Relaxed structures: Cd2Hg3Se2Te3

In Cd2Hg3Se2Te3, one Se atom in 6 (next to 3 Cd and 1 Hg) was replaced by P or Sb. All runs used one cell of 30 atoms, in which the atoms and the lattice relaxed.

Cd2Hg3Se2Te3 (Cm), relaxed in r2SCAN+D3(BJ)-ATM:
{"group": "Cm", "cell": {"a": 14.959, "b": 4.513, "c": 11.033, "beta": 119.69}, "sites": [["Cd", "2a", 0.191, 0, 0.8013], ["Cd", "2a", 0.4063, 0, 0.6012], ["Hg", "2a", 0.0944, 0.5, 0.3956], ["Hg", "2a", 0.3102, 0.5, 0.2192], ["Hg", "2a", 0.4972, 0.5, 0.9822], ["Se", "2a", 0.4033, 0, 0.3585], ["Se", "2a", 0.4959, 0.5, 0.7384], ["Te", "2a", 0.1004, 0.5, 0.1448], ["Te", "2a", 0.2019, 0, 0.5532], ["Te", "2a", 0.2995, 0.5, 0.9557]]}

P substituting for Se (next to 3 Cd and 1 Hg) in Cd2Hg3Se2Te3 (Cm), 1 in 6, relaxed in r2SCAN:
30
Lattice="7.5147 6.7456 -0.0102 -7.5147 6.7456 0.0102 -5.4783 0 9.593" pbc="T T T"
Te 0.678 2.345 1.391
Te 0.678 6.649 1.391
Te 0.723 11.243 1.421
Hg 3.418 6.741 2.045
Hg -4.044 4.497 2.135
Hg -4.097 8.999 2.055
Se -3.44 2.224 3.448
Se -3.44 6.77 3.448
Se -3.416 11.243 3.437
Hg -0.789 2.261 3.796
Hg -0.789 6.733 3.796
Hg -0.766 11.243 3.835
Te 0.014 4.497 5.33
Te -7.492 6.765 5.321
Te 0.023 8.975 5.31
Cd -4.69 11.243 5.778
Cd -4.663 2.35 5.851
Cd -4.663 6.644 5.851
P -4.043 4.497 7.026
Se 3.402 6.757 7.095
Se -4.113 8.983 7.105
Cd -1.628 4.497 7.668
Cd -9.041 6.743 7.698
Cd -1.527 8.996 7.687
Hg -5.37 4.497 9.073
Te -8.221 4.497 9.198
Te -0.698 6.731 9.155
Te -8.212 9.009 9.165
Hg -5.389 0.042 9.478
Hg -5.389 8.952 9.478

P substituting for Se (next to 3 Cd and 1 Hg) in Cd2Hg3Se2Te3 (Cm), 1 in 6, relaxed in PBE:
30
Lattice="7.5903 6.8229 0.0025 -7.5903 6.8229 -0.0025 -5.5171 0 9.7035" pbc="T T T"
Te 0.686 2.355 1.415
Te 0.687 6.742 1.415
Te 0.724 11.371 1.44
Hg -4.079 4.549 2.122
Hg 3.462 6.825 2.077
Hg -4.128 9.095 2.074
Se -3.469 2.26 3.482
Se -3.469 6.837 3.482
Se -3.449 11.371 3.47
Hg -0.792 2.288 3.854
Hg -0.792 6.809 3.854
Hg -0.771 11.371 3.891
Te 0.026 4.549 5.398
Te -7.555 6.841 5.374
Te 0.035 9.079 5.377
Cd -4.723 11.371 5.844
Cd -4.699 2.385 5.918
Cd -4.699 6.712 5.918
P -4.084 4.549 7.12
Se 3.449 6.837 7.19
Se -4.141 9.083 7.188
Cd -1.641 4.549 7.753
Cd -9.117 6.816 7.775
Cd -1.527 9.104 7.777
Hg -5.368 4.549 9.231
Te -8.272 4.549 9.279
Te -0.702 6.808 9.254
Te -8.292 9.113 9.252
Hg -5.44 0.032 9.582
Hg -5.44 9.065 9.582

Sb substituting for Se (next to 3 Cd and 1 Hg) in Cd2Hg3Se2Te3 (Cm), 1 in 6, relaxed in r2SCAN:
30
Lattice="7.5521 6.824 -0.002 -7.5521 6.824 0.002 -5.4951 0 9.6364" pbc="T T T"
Te 0.695 11.373 1.414
Te 0.7 2.342 1.451
Te 0.7 6.757 1.451
Hg 3.465 6.775 2.037
Hg -4.087 9.147 2.039
Hg -4.123 4.549 2.145
Se -3.48 2.237 3.403
Se -3.48 6.862 3.403
Se -3.402 11.373 3.441
Hg -0.848 2.284 3.834
Hg -0.848 6.815 3.834
Hg -0.732 11.373 3.863
Te 0.058 4.549 5.285
Te -7.573 6.858 5.326
Te -0.021 9.065 5.324
Cd -4.739 2.183 5.786
Cd -4.739 6.916 5.786
Cd -4.689 11.373 5.779
Sb -4.044 4.549 7.037
Se -4.121 9.144 7.152
Se -4.121 13.603 7.152
Cd -1.388 4.549 7.735
Cd -9.076 6.813 7.736
Cd -1.524 9.11 7.734
Te -8.309 4.549 9.25
Te -0.651 6.848 9.201
Te -8.203 9.075 9.203
Hg -5.46 4.549 9.333
Hg -5.375 0.065 9.547
Hg -5.375 9.034 9.547

Sb substituting for Se (next to 3 Cd and 1 Hg) in Cd2Hg3Se2Te3 (Cm), 1 in 6, relaxed in PBE:
30
Lattice="7.6366 6.8945 0.0067 -7.6366 6.8945 -0.0067 -5.5454 0 9.7581" pbc="T T T"
Te 0.704 11.491 1.443
Te 0.708 2.351 1.47
Te 0.708 6.842 1.47
Hg -4.157 4.596 2.144
Hg 3.507 6.862 2.07
Hg -4.129 9.225 2.064
Se -3.504 2.27 3.45
Se -3.504 6.923 3.45
Se -3.448 11.491 3.478
Hg -0.838 2.307 3.887
Hg -0.838 6.885 3.887
Hg -0.755 11.491 3.916
Te 0.065 4.596 5.364
Te -7.645 6.925 5.389
Te -0.008 9.162 5.396
Cd -4.783 2.205 5.855
Cd -4.783 6.987 5.855
Cd -4.733 11.491 5.851
Sb -4.093 4.596 7.14
Se -4.156 9.236 7.246
Se -4.156 13.746 7.246
Cd -1.401 4.596 7.833
Cd -9.165 6.882 7.819
Cd -1.528 9.206 7.826
Te -8.383 4.596 9.346
Te -0.661 6.918 9.314
Te -8.298 9.169 9.308
Hg -5.496 4.596 9.488
Hg -5.443 0.047 9.661
Hg -5.443 9.146 9.661

Sb substituting for Se (next to 3 Cd and 1 Hg) in Cd2Hg3Se2Te3 (Cm), 1 in 6, relaxed in r2SCAN+D3(BJ)-ATM:
30
Lattice="7.5207 6.7866 -0.0053 -7.5207 6.7866 0.0053 -5.4764 0 9.5929" pbc="T T T"
Te 0.696 2.341 1.443
Te 0.696 6.708 1.443
Te 0.69 11.311 1.406
Hg 3.449 6.73 2.025
Hg -4.072 9.105 2.031
Hg -4.113 4.524 2.15
Se -3.472 2.22 3.389
Se -3.472 6.829 3.389
Se -3.381 11.311 3.431
Hg -0.85 2.273 3.808
Hg -0.85 6.776 3.808
Hg -0.72 11.311 3.847
Te 0.06 4.524 5.259
Te -7.544 6.825 5.308
Te -0.023 9.01 5.303
Cd -4.726 2.167 5.759
Cd -4.726 6.882 5.759
Cd -4.672 11.311 5.752
Sb -4.021 4.524 6.995
Se -4.107 9.094 7.121
Se -4.107 13.528 7.121
Cd -1.377 4.524 7.698
Cd -9.042 6.776 7.707
Cd -1.522 9.059 7.701
Te -8.286 4.524 9.219
Te -0.648 6.811 9.162
Te -8.169 9.025 9.167
Hg -5.455 4.524 9.265
Hg -5.353 0.072 9.505
Hg -5.353 8.977 9.505
